Trigonal LaAu2CdGa2 from first principles

LaAu2CdGa2 was modelled from LaAu2AgGa2 (P-3m1) by replacing Ag by Cd.

GPAW relaxed the cell in PBEsol, with GPAW's PBE PAW data sets, plane waves to 550 eV, Gaussian smearing of 0.1 eV. A copy was also relaxed with the machine-learned potential PET-OMat-S and r2SCAN (GPAW).

Computing times, on virtual CPUs of a shared Intel Xeon server
Method | k-points | One run
PBEsol (GPAW) | 10×10×6 | 3.6 min on 2 CPUs
r2SCAN (GPAW) | 10×10×6 | 3 min on 6 CPUs
TM (VASP) | 10×10×6 | not given
PET-OMat-S | n/a | under 1 s on 1 CPU
One run is the wall time to compute the 6-atom cell from scratch, at fixed geometry with those k-points, plus any analysis of its bands, orbitals and charges, which differs between methods.

The density of states is a broadened average over interpolated bands, and can be 20% or more from the value at the Fermi level itself.

Formation energy (eV/atom): PBEsol gives −0.570, PET-OMat-S gives −0.552, r2SCAN gives −0.599
Volume per atom (Å³): PBEsol gives 20.51, PET-OMat-S gives 21.59, r2SCAN gives 21.15
Bulk modulus (GPa): PET-OMat-S gives 77
Density of states at E_F (states/eV per atom): PBEsol gives 0.51, r2SCAN gives 0.47

It has no band gap in PBEsol.

At 0 K, PET-OMat-S finds no imaginary vibration in a supercell of 48 atoms.

The crystal is trigonal (P-3m1). Its primitive cell in JSON:
{"lattice_angstrom": [[4.4724, 0.0, 0.0], [-2.2362, 3.8732, 0.0], [0.0, 0.0, 7.1055]], "species": ["Ga", "Ga", "Cd", "La", "Au", "Au"], "fractional": [[0.3333, 0.6667, 0.7267], [0.6667, 0.3333, 0.2733], [0.0, 0.0, 0.5], [0.0, 0.0, 0.0], [0.3333, 0.6667, 0.3016], [0.6667, 0.3333, 0.6984]]}